Relaxed structures: GeSiO4

In GeSiO4, one O atom in 16 (next to 2 Ge and 1 Si) was replaced by N, F or Cl. All runs used one cell of 24 atoms, in which the atoms and the lattice relaxed.

N substituting for O (next to 2 Ge and 1 Si) in GeSiO4 (Cmmm), 1 in 16, spin-polarized, relaxed in PBEsol:
{"group": "Imm2", "cell": {"a": 6.156, "b": 11.152, "c": 6.083}, "sites": [["Ge", "4d", 0, 0.125, 0.5], ["Ge", "4d", 0, 0.3747, 0.4999], ["N", "2b", 0, 0.5, 0.2942], ["O", "2a", 0, 0, 0.2978], ["O", "2a", 0, 0, 0.7029], ["O", "2b", 0, 0.5, 0.7071], ["O", "4d", 0, 0.2483, 0.2968], ["O", "4d", 0, 0.25, 0.7031], ["O", "8e", 0.1849, 0.1246, 0.0004], ["O", "8e", 0.186, 0.374, 0.9997], ["Si", "2a", 0, 0, 0.0011], ["Si", "2b", 0, 0.5, 0.9956], ["Si", "4d", 0, 0.2497, 0.0009]]}

F substituting for O (next to 2 Ge and 1 Si) in GeSiO4 (Cmmm), 1 in 16, relaxed in PBEsol:
{"group": "Imm2", "cell": {"a": 6.178, "b": 11.235, "c": 6.189}, "sites": [["F", "2b", 0, 0.5, 0.2709], ["Ge", "4d", 0, 0.1232, 0.4991], ["Ge", "4d", 0, 0.368, 0.5149], ["O", "2a", 0, 0, 0.2976], ["O", "2a", 0, 0, 0.7024], ["O", "2b", 0, 0.5, 0.7031], ["O", "4d", 0, 0.2447, 0.7086], ["O", "4d", 0, 0.2479, 0.2969], ["O", "8e", 0.1844, 0.3749, 0.9979], ["O", "8e", 0.1848, 0.1237, 0.0013], ["Si", "2a", 0, 0, 0.0006], ["Si", "2b", 0, 0.5, 0.9815], ["Si", "4d", 0, 0.2492, 0.0042]]}

Cl substituting for O (next to 2 Ge and 1 Si) in GeSiO4 (Cmmm), 1 in 16, relaxed in PBEsol:
{"group": "Imm2", "cell": {"a": 6.211, "b": 11.339, "c": 6.397}, "sites": [["Cl", "2b", 0, 0.5, 0.7169], ["Ge", "4d", 0, 0.1216, 0.5034], ["Ge", "4d", 0, 0.3594, 0.4728], ["O", "2a", 0, 0, 0.2996], ["O", "2a", 0, 0, 0.7018], ["O", "2b", 0, 0.5, 0.3072], ["O", "4d", 0, 0.2381, 0.2884], ["O", "4d", 0, 0.2485, 0.7], ["O", "8e", 0.1834, 0.3735, 0.0154], ["O", "8e", 0.1834, 0.1254, 0.9901], ["Si", "2a", 0, 0, 0.9925], ["Si", "2b", 0, 0.5, 0.0478], ["Si", "4d", 0, 0.2481, 0.9916]]}
